Ir5Co (P-62m)

The starting structure is a calculated one from the Alexandria database (agm003196841).

How was it computed?
Quantum ESPRESSO relaxed the cell in PBEsol, with GBRV 1.5 ultrasoft PBEsol pseudopotentials, cutoffs of 45 Ry for the orbitals and 360 Ry for the density, and Gaussian smearing of 0.1 eV. That geometry also served for PBEsol+SOC (VASP). A copy was also relaxed with the machine-learned potential MACE-MPA-0.

Computing times, on virtual CPUs of a shared Intel Xeon server
Method | k-points | One run
PBEsol (Quantum ESPRESSO) | 10×10×9 | 2.6 min on 8 CPUs
PBEsol+SOC (VASP) | 10×10×9 | not given
r2SCAN (VASP) | 10×10×9 | not given
rMS-RPBEl (VASP) | 10×10×9 | not given
MACE-MPA-0 | n/a | under 1 s on 1 CPU
PBEsol+DMFT (w2dynamics) | 8×8×8 | not given
One run is the wall time to compute the 6-atom cell from scratch, at fixed geometry with those k-points, plus any analysis of its bands, orbitals and charges, which differs between methods. DMFT's k-points and times are for primitive cells, which can have fewer atoms, and one run covers its bands and all the iterations of its loop.

The density of states is a broadened average over interpolated bands, and can be 20% or more from the value at the Fermi level itself. Bulk Ir5Co was computed with parallel spins. At its relaxed geometry under PBEsol, the lower of two antiparallel starts ends about 25 meV per magnetic atom lower, so the moment, gap and stability given are not the ground state's.

Where are the atoms?
The crystal is hexagonal, P-62m (No. 189), with a = 4.662 Å, c = 4.319 Å. Its sites are Co 1a (0, 0, 0); Ir 2c (1/3, 2/3, 0), 3g (0, 0.3272, 1/2).

What does the calculation predict?
Property | PBEsol | PBEsol+SOC | MACE-MPA-0
Formation energy (eV/atom) | 0.072 | n/a | 0.046
Spin moment per atom (μB) | 0.28 | 0.21 | n/a
Volume per atom (Å³) | 13.55 | n/a | 13.93
Bulk modulus (GPa) | n/a | n/a | 344
Density of states at E_F (states/eV per atom) | 1.29 | 1.29 | n/a

It has no band gap in PBEsol, and the states at the Fermi level are mainly Ir d and Co d. In VASP, PBEsol gives a spin moment per atom of 0.21 μB. r2SCAN in the program VASP disagrees on the spin moment per atom, giving 0.50 μB. Dynamical mean-field theory (PBEsol+DMFT in w2dynamics; U = 7.3 eV and J = 0.88 eV on Co d) describes the paramagnet at 600 K. Such results depend on U and J. The paramagnet is a Fermi liquid. It has a mass enhancement of 1.2 and no large unscreened d moment.

What is known of its stability?
At 0 K, PBEsol in the program VASP finds no imaginary vibration at the zone centre. In PBEsol it is unstable against its elements.